Relaxed structures: W3AlO8

In W3AlO8, one O atom in 32 (site 2 of 8) was replaced by N or S. All runs used one cell of 48 atoms, in which the atoms and the lattice relaxed.

W3AlO8 (P-1), relaxed in r2SCAN:
{"group": "P-1", "cell": {"a": 4.91, "b": 5.571, "c": 9.217, "alpha": 88.11, "beta": 88.33, "gamma": 86.19}, "sites": [["Al", "2i", 0.2401, 0.1578, 0.2478], ["O", "2i", 0.0797, 0.377, 0.114], ["O", "2i", 0.0814, 0.8695, 0.6415], ["O", "2i", 0.0864, 0.3718, 0.6139], ["O", "2i", 0.1054, 0.8825, 0.1426], ["O", "2i", 0.395, 0.3545, 0.8691], ["O", "2i", 0.4, 0.3687, 0.3626], ["O", "2i", 0.4245, 0.8706, 0.8649], ["O", "2i", 0.4283, 0.8835, 0.3681], ["W", "2i", 0.233, 0.1282, 0.7483], ["W", "2i", 0.2827, 0.6221, 0.0029], ["W", "2i", 0.2884, 0.6257, 0.5014]]}

W3AlO8 (P-1), relaxed in PBEsol:
{"group": "P-1", "cell": {"a": 4.824, "b": 5.608, "c": 9.286, "alpha": 89.9, "beta": 87.6, "gamma": 88.48}, "sites": [["Al", "2i", 0.2409, 0.1661, 0.2422], ["O", "2i", 0.0745, 0.8639, 0.6384], ["O", "2i", 0.0768, 0.3784, 0.117], ["O", "2i", 0.0881, 0.3616, 0.626], ["O", "2i", 0.1043, 0.8824, 0.1415], ["O", "2i", 0.3965, 0.3513, 0.8717], ["O", "2i", 0.4088, 0.3629, 0.3681], ["O", "2i", 0.4199, 0.8652, 0.8658], ["O", "2i", 0.4263, 0.868, 0.3722], ["W", "2i", 0.2462, 0.1189, 0.7457], ["W", "2i", 0.2574, 0.6144, 0.5013], ["W", "2i", 0.2793, 0.6217, 0.0034]]}

W3AlO8 (P-1), relaxed in HSE06:
{"group": "P-1", "cell": {"a": 4.896, "b": 5.556, "c": 9.219, "alpha": 88.18, "beta": 88.35, "gamma": 86.13}, "sites": [["Al", "2i", 0.2402, 0.159, 0.2465], ["O", "2i", 0.0802, 0.3786, 0.113], ["O", "2i", 0.081, 0.8701, 0.6427], ["O", "2i", 0.086, 0.3724, 0.614], ["O", "2i", 0.1031, 0.883, 0.1424], ["O", "2i", 0.3942, 0.3545, 0.8692], ["O", "2i", 0.3998, 0.3682, 0.3631], ["O", "2i", 0.4229, 0.8704, 0.8647], ["O", "2i", 0.4297, 0.8819, 0.3671], ["W", "2i", 0.2325, 0.1294, 0.7463], ["W", "2i", 0.2842, 0.6217, 0.0025], ["W", "2i", 0.2908, 0.6245, 0.5013]]}

S substituting for O (site 2 of 8) in W3AlO8 (P-1), 1 in 32, relaxed in r2SCAN:
48
Lattice="-4.9903 5.6916 -0.0668 -4.729 -5.6061 -0.1428 -4.7326 0.0894 9.2697" pbc="T T T"
W -5.935 -3.405 -0.134
W -6.063 2.228 -0.076
S -4.418 -0.486 0.895
O -6.762 -1.977 1.023
O -9.387 -0.696 0.953
O -6.892 3.662 1.008
O -4.292 -3.57 1.092
O -6.989 0.884 1.243
O -4.431 2.195 1.238
O -2.033 0.851 1.344
W -6.176 5.047 2.175
W -6.172 -0.592 2.255
Al -8.465 1.126 2.311
Al -3.576 1.061 2.456
O -7.858 -0.527 3.22
O -10.088 0.888 3.206
O -2.847 -0.616 3.3
O -5.299 -1.898 3.382
O -5.232 0.832 3.368
O -5.42 3.737 3.397
O -7.544 -3.38 3.472
O -7.67 2.27 3.486
W -8.589 -2.022 4.483
W -8.695 3.62 4.502
W -5.762 -3.457 4.577
W -5.906 2.217 4.625
O -6.79 -2.088 5.58
O -6.931 3.574 5.632
O -9.053 -3.566 5.697
O -9.249 -0.642 5.749
O -11.588 0.752 5.75
O -9.161 2.084 5.708
O -4.378 -0.705 5.852
O -6.704 0.738 5.886
Al -10.883 -0.84 6.66
Al -6.004 -0.922 6.753
W -8.288 -4.89 6.868
W -8.387 0.769 6.902
O -10.016 -1.997 7.81
O -12.364 -0.657 7.76
O -7.489 -0.727 7.801
O -9.942 0.884 7.92
O -10.125 3.697 7.914
O -7.399 -3.633 7.979
O -5.082 0.832 8.094
O -7.686 2.126 8.091
W -8.32 -2.173 9.037
W -8.508 3.589 9.199

S substituting for O (site 2 of 8) in W3AlO8 (P-1), 1 in 32, relaxed in PBEsol:
48
Lattice="-4.9655 5.6724 -0.0634 -4.7294 -5.6082 -0.141 -4.7252 0.0804 9.2499" pbc="T T T"
W -5.963 -3.413 -0.135
W -6.065 2.202 -0.084
S -4.403 -0.479 0.879
O -6.757 -1.982 1.032
O -9.336 -0.702 0.974
O -6.872 3.651 1.006
O -4.305 -3.569 1.075
O -6.957 0.863 1.22
O -4.431 2.181 1.224
O -2.03 0.846 1.325
W -6.152 5.026 2.177
W -6.137 -0.601 2.263
Al -8.455 1.07 2.277
Al -3.579 1.047 2.451
O -7.828 -0.563 3.22
O -10.076 0.862 3.21
O -2.839 -0.636 3.301
O -5.273 -1.916 3.381
O -5.229 0.821 3.377
O -5.399 3.717 3.394
O -7.533 -3.395 3.462
O -7.652 2.231 3.453
W -8.565 -2.034 4.476
W -8.636 3.59 4.496
W -5.767 -3.465 4.568
W -5.917 2.21 4.618
O -6.777 -2.091 5.575
O -9.054 -3.569 5.68
O -9.218 -0.662 5.734
O -11.569 0.745 5.734
O -9.138 2.064 5.695
O -6.902 3.574 5.654
O -4.36 -0.713 5.827
O -6.696 0.737 5.868
Al -10.847 -0.827 6.686
W -8.295 -4.901 6.844
Al -5.98 -0.927 6.753
W -8.366 0.745 6.883
O -9.982 -2.012 7.82
O -12.348 -0.676 7.769
O -7.475 -0.747 7.799
O -9.947 0.84 7.896
O -10.078 3.666 7.917
O -7.395 -3.644 7.953
O -5.096 0.832 8.072
O -7.672 2.099 8.074
W -8.279 -2.19 9.027
W -8.454 3.57 9.192
